Relaxed structures: CuHfNS

In CuHfNS, one S atom in 8 was replaced by O, As or I. All runs used one cell of 32 atoms, in which the atoms and the lattice relaxed.

CuHfNS (R-3m), relaxed in optPBE-vdW (VASP):
{"group": "R-3m", "cell": {"a": 3.657, "c": 29.794}, "sites": [["Cu", "6c", 0, 0, 0.1909], ["Hf", "6c", 0, 0, 0.3765], ["N", "6c", 0, 0, 0.3043], ["S", "6c", 0, 0, 0.1071]]}

CuHfNS (R-3m), relaxed in r2SCAN+rVV10 (our DFT code):
{"group": "R-3m", "cell": {"a": 3.623, "c": 29.288}, "sites": [["Cu", "6c", 0, 0, 0.1907], ["Hf", "6c", 0, 0, 0.3771], ["N", "6c", 0, 0, 0.3041], ["S", "6c", 0, 0, 0.1084]]}

O substituting for S in CuHfNS (R-3m), 1 in 8, relaxed in r2SCAN (our DFT code):
{"group": "R3m", "cell": {"a": 7.205, "c": 29.313}, "sites": [["Cu", "3a", 0, 0, 0.2073], ["Cu", "3a", 0, 0, 0.8053], ["Cu", "9b", 0.0795, 0.5398, 0.8082], ["Cu", "9b", 0.1676, 0.3351, 0.5203], ["Hf", "3a", 0, 0, 0.3779], ["Hf", "3a", 0, 0, 0.6258], ["Hf", "9b", 0.0015, 0.5007, 0.6232], ["Hf", "9b", 0.1696, 0.3392, 0.7125], ["N", "3a", 0, 0, 0.3039], ["N", "3a", 0, 0, 0.6978], ["N", "9b", 0.1669, 0.3339, 0.6386], ["N", "9b", 0.1674, 0.3348, 0.0298], ["O", "3a", 0, 0, 0.0928], ["S", "3a", 0, 0, 0.892], ["S", "9b", 0.0104, 0.5052, 0.1095], ["S", "9b", 0.1725, 0.345, 0.2237]]}

O substituting for S in CuHfNS (R-3m), 1 in 8, relaxed in PBEsol (our DFT code):
{"group": "R3m", "cell": {"a": 7.164, "c": 29.007}, "sites": [["Cu", "3a", 0, 0, 0.209], ["Cu", "3a", 0, 0, 0.8014], ["Cu", "9b", 0.077, 0.5385, 0.8087], ["Cu", "9b", 0.1709, 0.3417, 0.5205], ["Hf", "3a", 0, 0, 0.3778], ["Hf", "3a", 0, 0, 0.6255], ["Hf", "9b", 0.0018, 0.5009, 0.6228], ["Hf", "9b", 0.1695, 0.3391, 0.7129], ["N", "3a", 0, 0, 0.3035], ["N", "3a", 0, 0, 0.6982], ["N", "9b", 0.1669, 0.3338, 0.6384], ["N", "9b", 0.1673, 0.3346, 0.03], ["O", "3a", 0, 0, 0.0935], ["S", "3a", 0, 0, 0.8921], ["S", "9b", 0.0142, 0.5071, 0.1097], ["S", "9b", 0.1738, 0.3476, 0.2233]]}

O substituting for S in CuHfNS (R-3m), 1 in 8, relaxed in optPBE-vdW (VASP):
{"group": "R3m", "cell": {"a": 7.248, "c": 29.761}, "sites": [["Cu", "3a", 0, 0, 0.2082], ["Cu", "3a", 0, 0, 0.7997], ["Cu", "9b", 0.0793, 0.5396, 0.8085], ["Cu", "9b", 0.1722, 0.3445, 0.5197], ["Hf", "3a", 0, 0, 0.377], ["Hf", "3a", 0, 0, 0.6267], ["Hf", "9b", 0.0016, 0.5008, 0.6236], ["Hf", "9b", 0.1703, 0.3405, 0.7123], ["N", "3a", 0, 0, 0.3039], ["N", "3a", 0, 0, 0.6982], ["N", "9b", 0.1668, 0.3337, 0.6392], ["N", "9b", 0.1677, 0.3355, 0.0297], ["O", "3a", 0, 0, 0.0908], ["S", "3a", 0, 0, 0.8946], ["S", "9b", 0.0154, 0.5077, 0.109], ["S", "9b", 0.174, 0.348, 0.225]]}

O substituting for S in CuHfNS (R-3m), 1 in 8, relaxed in r2SCAN+rVV10 (our DFT code):
{"group": "R3m", "cell": {"a": 7.184, "c": 29.205}, "sites": [["Cu", "3a", 0, 0, 0.1946], ["Cu", "3a", 0, 0, 0.7928], ["Cu", "9b", 0.0013, 0.5007, 0.813], ["Cu", "9b", 0.2062, 0.4123, 0.5252], ["Hf", "3a", 0, 0, 0.3744], ["Hf", "3a", 0, 0, 0.622], ["Hf", "9b", 0.0059, 0.5029, 0.6207], ["Hf", "9b", 0.1674, 0.3348, 0.7103], ["N", "3a", 0, 0, 0.3021], ["N", "3a", 0, 0, 0.6962], ["N", "9b", 0.0006, 0.5003, 0.6948], ["N", "9b", 0.0014, 0.5007, 0.3034], ["O", "3a", 0, 0, 0.9071], ["S", "3a", 0, 0, 0.1082], ["S", "9b", 0.0118, 0.5059, 0.1096], ["S", "9b", 0.1721, 0.3442, 0.2238]]}

O substituting for S in CuHfNS (R-3m), 1 in 8, relaxed in HSE06 (our DFT code):
{"group": "R3m", "cell": {"a": 7.227, "c": 29.329}, "sites": [["Cu", "3a", 0, 0, 0.2085], ["Cu", "3a", 0, 0, 0.8037], ["Cu", "9b", 0.072, 0.536, 0.8072], ["Cu", "9b", 0.1682, 0.3365, 0.5209], ["Hf", "3a", 0, 0, 0.3775], ["Hf", "3a", 0, 0, 0.6261], ["Hf", "9b", 0.0017, 0.5009, 0.6234], ["Hf", "9b", 0.17, 0.34, 0.7123], ["N", "3a", 0, 0, 0.3039], ["N", "3a", 0, 0, 0.6978], ["N", "9b", 0.167, 0.3339, 0.6388], ["N", "9b", 0.1676, 0.3351, 0.0297], ["O", "3a", 0, 0, 0.0925], ["S", "3a", 0, 0, 0.8928], ["S", "9b", 0.0114, 0.5057, 0.1091], ["S", "9b", 0.1725, 0.3449, 0.2242]]}

As substituting for S in CuHfNS (R-3m), 1 in 8, relaxed in r2SCAN (our DFT code):
{"group": "R3m", "cell": {"a": 7.27, "c": 29.693}, "sites": [["As", "3a", 0, 0, 0.8902], ["Cu", "3a", 0, 0, 0.1916], ["Cu", "3a", 0, 0, 0.8093], ["Cu", "9b", 0, 0.5, 0.8085], ["Cu", "9b", 0.0065, 0.5032, 0.1911], ["Hf", "3a", 0, 0, 0.3768], ["Hf", "3a", 0, 0, 0.6245], ["Hf", "9b", 0.0002, 0.5001, 0.3771], ["Hf", "9b", 0.0014, 0.5007, 0.6239], ["N", "3a", 0, 0, 0.3042], ["N", "3a", 0, 0, 0.6963], ["N", "9b", 0.0011, 0.5005, 0.6959], ["N", "9b", 0.0025, 0.5013, 0.305], ["S", "3a", 0, 0, 0.1085], ["S", "9b", 0.0015, 0.5007, 0.1074], ["S", "9b", 0.1668, 0.3337, 0.2241]]}

As substituting for S in CuHfNS (R-3m), 1 in 8, relaxed in PBEsol (our DFT code):
{"group": "R3m", "cell": {"a": 7.228, "c": 29.386}, "sites": [["As", "3a", 0, 0, 0.1099], ["Cu", "3a", 0, 0, 0.1914], ["Cu", "3a", 0, 0, 0.808], ["Cu", "9b", 0.1671, 0.3342, 0.5253], ["Cu", "9b", 0.1708, 0.3417, 0.1424], ["Hf", "3a", 0, 0, 0.3759], ["Hf", "3a", 0, 0, 0.6228], ["Hf", "9b", 0.1667, 0.3335, 0.9558], ["Hf", "9b", 0.1673, 0.3345, 0.7097], ["N", "3a", 0, 0, 0.3033], ["N", "3a", 0, 0, 0.696], ["N", "9b", 0.1672, 0.3344, 0.6371], ["N", "9b", 0.1679, 0.3357, 0.0286], ["S", "3a", 0, 0, 0.8912], ["S", "9b", 0.0001, 0.5, 0.1093], ["S", "9b", 0.1675, 0.335, 0.2256]]}

As substituting for S in CuHfNS (R-3m), 1 in 8, relaxed in optPBE-vdW (VASP):
{"group": "R3m", "cell": {"a": 7.314, "c": 30.146}, "sites": [["As", "3a", 0, 0, 0.1091], ["Cu", "3a", 0, 0, 0.19], ["Cu", "3a", 0, 0, 0.809], ["Cu", "9b", 0.001, 0.5005, 0.1919], ["Cu", "9b", 0.1712, 0.3424, 0.1419], ["Hf", "3a", 0, 0, 0.3752], ["Hf", "3a", 0, 0, 0.6234], ["Hf", "9b", 0.1668, 0.3336, 0.9567], ["Hf", "9b", 0.1671, 0.3342, 0.7089], ["N", "3a", 0, 0, 0.304], ["N", "3a", 0, 0, 0.6955], ["N", "9b", 0.1673, 0.3345, 0.6376], ["N", "9b", 0.1677, 0.3355, 0.0283], ["S", "3a", 0, 0, 0.8927], ["S", "9b", 0.1671, 0.3342, 0.2274], ["S", "9b", 0.1671, 0.3342, 0.441]]}

As substituting for S in CuHfNS (R-3m), 1 in 8, relaxed in r2SCAN+rVV10 (our DFT code):
{"group": "R3m", "cell": {"a": 7.248, "c": 29.581}, "sites": [["As", "3a", 0, 0, 0.8902], ["Cu", "3a", 0, 0, 0.1916], ["Cu", "3a", 0, 0, 0.8092], ["Cu", "9b", 0.0004, 0.5002, 0.8086], ["Cu", "9b", 0.0066, 0.5033, 0.1909], ["Hf", "3a", 0, 0, 0.3769], ["Hf", "3a", 0, 0, 0.6242], ["Hf", "9b", 0.0002, 0.5001, 0.3773], ["Hf", "9b", 0.0013, 0.5007, 0.6237], ["N", "3a", 0, 0, 0.3041], ["N", "3a", 0, 0, 0.6964], ["N", "9b", 0.001, 0.5005, 0.696], ["N", "9b", 0.0025, 0.5012, 0.3049], ["S", "3a", 0, 0, 0.1086], ["S", "9b", 0.0016, 0.5008, 0.1075], ["S", "9b", 0.1669, 0.3338, 0.2242]]}

As substituting for S in CuHfNS (R-3m), 1 in 8, relaxed in HSE06 (our DFT code):
{"group": "R3m", "cell": {"a": 7.287, "c": 29.756}, "sites": [["As", "3a", 0, 0, 0.8905], ["Cu", "3a", 0, 0, 0.192], ["Cu", "3a", 0, 0, 0.8091], ["Cu", "9b", 0.0002, 0.5001, 0.8077], ["Cu", "9b", 0.0079, 0.5039, 0.1915], ["Hf", "3a", 0, 0, 0.3767], ["Hf", "3a", 0, 0, 0.6247], ["Hf", "9b", 0.0002, 0.5001, 0.3769], ["Hf", "9b", 0.0012, 0.5006, 0.6242], ["N", "3a", 0, 0, 0.3044], ["N", "3a", 0, 0, 0.6962], ["N", "9b", 0.001, 0.5005, 0.6958], ["N", "9b", 0.0024, 0.5012, 0.3051], ["S", "3a", 0, 0, 0.1079], ["S", "9b", 0.0011, 0.5006, 0.1068], ["S", "9b", 0.1667, 0.3334, 0.2248]]}

I substituting for S in CuHfNS (R-3m), 1 in 8, relaxed in r2SCAN (our DFT code):
{"group": "R3m", "cell": {"a": 7.332, "c": 30.216}, "sites": [["Cu", "3a", 0, 0, 0.1942], ["Cu", "3a", 0, 0, 0.7715], ["Cu", "9b", 0.0232, 0.5116, 0.8074], ["Cu", "9b", 0.0916, 0.5458, 0.1887], ["Hf", "3a", 0, 0, 0.3786], ["Hf", "3a", 0, 0, 0.6271], ["Hf", "9b", 0.1693, 0.3387, 0.961], ["Hf", "9b", 0.1698, 0.3397, 0.7091], ["I", "3a", 0, 0, 0.8821], ["N", "3a", 0, 0, 0.3074], ["N", "3a", 0, 0, 0.6986], ["N", "9b", 0.1668, 0.3336, 0.0309], ["N", "9b", 0.1675, 0.3349, 0.6392], ["S", "3a", 0, 0, 0.1066], ["S", "9b", 0.0096, 0.5048, 0.8971], ["S", "9b", 0.0163, 0.5081, 0.1114]]}

I substituting for S in CuHfNS (R-3m), 1 in 8, relaxed in PBEsol (our DFT code):
{"group": "R3m", "cell": {"a": 7.296, "c": 29.806}, "sites": [["Cu", "3a", 0, 0, 0.1921], ["Cu", "3a", 0, 0, 0.7711], ["Cu", "9b", 0.0182, 0.5091, 0.8069], ["Cu", "9b", 0.0913, 0.5457, 0.1901], ["Hf", "3a", 0, 0, 0.3788], ["Hf", "3a", 0, 0, 0.6264], ["Hf", "9b", 0.1691, 0.3383, 0.9606], ["Hf", "9b", 0.1698, 0.3397, 0.7094], ["I", "3a", 0, 0, 0.8813], ["N", "3a", 0, 0, 0.307], ["N", "3a", 0, 0, 0.6988], ["N", "9b", 0.0002, 0.5001, 0.698], ["N", "9b", 0.1673, 0.3346, 0.6387], ["S", "3a", 0, 0, 0.1077], ["S", "9b", 0.014, 0.507, 0.8967], ["S", "9b", 0.0162, 0.5081, 0.1117]]}

I substituting for S in CuHfNS (R-3m), 1 in 8, relaxed in optPBE-vdW (VASP):
{"group": "R3m", "cell": {"a": 7.344, "c": 31.035}, "sites": [["Cu", "3a", 0, 0, 0.2287], ["Cu", "3a", 0, 0, 0.7992], ["Cu", "9b", 0.1907, 0.3814, 0.5243], ["Cu", "9b", 0.2117, 0.4234, 0.147], ["Hf", "3a", 0, 0, 0.3725], ["Hf", "3a", 0, 0, 0.6218], ["Hf", "9b", 0.0057, 0.5028, 0.3721], ["Hf", "9b", 0.0065, 0.5032, 0.6251], ["I", "3a", 0, 0, 0.1173], ["N", "3a", 0, 0, 0.3021], ["N", "3a", 0, 0, 0.6925], ["N", "9b", 0.0027, 0.5013, 0.6936], ["N", "9b", 0.0034, 0.5017, 0.3032], ["S", "3a", 0, 0, 0.9009], ["S", "9b", 0.1671, 0.3341, 0.4336], ["S", "9b", 0.1771, 0.3542, 0.2226]]}

I substituting for S in CuHfNS (R-3m), 1 in 8, relaxed in r2SCAN+rVV10 (our DFT code):
{"group": "R3m", "cell": {"a": 7.312, "c": 30.058}, "sites": [["Cu", "3a", 0, 0, 0.1936], ["Cu", "3a", 0, 0, 0.7722], ["Cu", "9b", 0.0222, 0.5111, 0.8076], ["Cu", "9b", 0.0909, 0.5454, 0.1889], ["Hf", "3a", 0, 0, 0.3787], ["Hf", "3a", 0, 0, 0.6268], ["Hf", "9b", 0.1693, 0.3387, 0.9608], ["Hf", "9b", 0.1696, 0.3393, 0.7093], ["I", "3a", 0, 0, 0.8816], ["N", "3a", 0, 0, 0.3072], ["N", "3a", 0, 0, 0.6986], ["N", "9b", 0.0002, 0.5001, 0.6977], ["N", "9b", 0.1676, 0.3353, 0.639], ["S", "3a", 0, 0, 0.1068], ["S", "9b", 0.0103, 0.5052, 0.897], ["S", "9b", 0.0164, 0.5082, 0.1113]]}
